Crystal record: PdPtAg10 (C2/m)

PdPtAg10 was derived from PdAg5 (Cmmm) by replacing 50% of the Pd by Pt in an ordered pattern.

Method
The geometry is from r2SCAN (our DFT code, 500 eV cutoff) under symmetry constraints. Values from the hybrid HSE06 (our DFT code), PBEsol (our DFT code) and the machine-learned potential MACE-MPA-0 follow a separate relaxation.

Computing times, on virtual CPUs of a shared AMD EPYC server
Method | k-points | One run
r2SCAN (our DFT code) | 6×6×5 | 2.1 min on 1 CPU
PBEsol (our DFT code) | 6×6×5 | 89 s on 1 CPU
MS2 (VASP) | 6×6×5 | not given
MS1 (VASP) | 6×6×5 | not given
HSE06 (our DFT code) | 6×6×5 | 72 s on 12 CPUs
MACE-MPA-0 | n/a | under 1 s on 1 CPU
One run is the wall time to compute the 12-atom cell from scratch, at fixed geometry with those k-points, plus any analysis of its bands, orbitals and charges, which differs between methods.

HSE06 tends to make a metal's bands too wide and its moments too large, so a GGA is often nearer to measurement. The density of states is a broadened average over interpolated bands, and can be 20% or more from the value at the Fermi level itself.

Structure
data_PdPtAg10
_symmetry_space_group_name_H-M 'C2/m'
_symmetry_Int_Tables_number 12
_cell_length_a 8.177
_cell_length_b 8.144
_cell_length_c 6.398
_cell_angle_alpha 90
_cell_angle_beta 108.64
_cell_angle_gamma 90
loop_
_atom_site_label
_atom_site_fract_x
_atom_site_fract_y
_atom_site_fract_z
Pt1 0 0 0
Pd1 0 0.5 0
Ag1 0.25 0.25 0
Ag2 0.1674 0 0.6706
Ag3 0.3327 0 0.3325
Ag4 0.0822 0.25 0.3292

Properties
Property | Method and value
Formation energy (eV/atom) | r2SCAN gives −0.037, HSE06 gives −0.049, PBEsol gives −0.019, MACE-MPA-0 gives −0.021
Volume per atom (Å³) | r2SCAN gives 16.82, HSE06 gives 17.15, PBEsol gives 16.25, MACE-MPA-0 gives 17.48
Bulk modulus (GPa) | PBEsol gives 136, MACE-MPA-0 gives 96
Density of states within 0.4 eV of E_F (states/eV per atom) | r2SCAN gives 0.26, HSE06 gives 0.22, PBEsol gives 0.27
Shear modulus (GPa) | PBEsol gives 41, MACE-MPA-0 gives 33
Debye temperature from elasticity (K) | PBEsol gives 248, MACE-MPA-0 gives 223

It has no band gap in r2SCAN. It has none in HSE06 either.

Stability
At 0 K, r2SCAN finds no imaginary vibration at the zone centre.